Computed properties of TaNb2C3 (C2/m)

This crystal was modelled from TaNb2N3 (Immm; itself made from NbN by substitution) by replacing N by C, then rearranging the Nb and Ta atoms into a pattern of space group C2/m.

Method
The geometry is from PBE (VASP, 520 eV cutoff) under symmetry constraints. Values from the machine-learned potential PET-OMat-S follow a separate relaxation.

Computing times, on virtual CPUs of a shared server
Method | k-points | One run
PBE (VASP) | 7×6×7 | not given
r2SCAN (Quantum ESPRESSO) | 7×6×7 | 8.9 min on 16 CPUs
PET-OMat-S | n/a | under 1 s on 1 CPU
One run is the wall time to compute the 12-atom cell from scratch, at fixed geometry with those k-points, plus any analysis of its bands, orbitals and charges, which differs between methods.

The density of states is a broadened average over interpolated bands, and can be 20% or more from the value at the Fermi level itself. The formation energy's elemental references include diamond-cubic C. The k-mesh alone can make changes of about 3% in the density of states, so its trend here is hardly resolved.

Structure
data_TaNb2C3
_symmetry_space_group_name_H-M 'C2/m'
_symmetry_Int_Tables_number 12
_cell_length_a 5.486
_cell_length_b 9.509
_cell_length_c 5.49
_cell_angle_alpha 90
_cell_angle_beta 109.43
_cell_angle_gamma 90
loop_
_atom_site_label
_atom_site_fract_x
_atom_site_fract_y
_atom_site_fract_z
C1 0.2475 0 0.7479
C2 0.2498 0.1678 0.2522
Nb1 0 0 0
Nb2 0 0.5 0.5
Nb3 0 0.3346 0
Ta1 0 0.1663 0.5

Properties
Formation energy (eV/atom): PBE gives −0.632, PET-OMat-S gives −0.565
Volume per atom (Å³): PBE gives 11.25, PET-OMat-S gives 11.37
Bulk modulus (GPa): PET-OMat-S gives 295
Density of states within 0.4 eV of E_F (states/eV per atom): PBE gives 0.36

It has no band gap in PBE, and the states at the Fermi level are mainly Nb d and Ta d.

Experiment
A sample of this composition has been made, with a cell that fits Fm-3m (Demirskyi et al., 2022).

Stability
At 0 K, PET-OMat-S finds no imaginary vibration at the zone centre.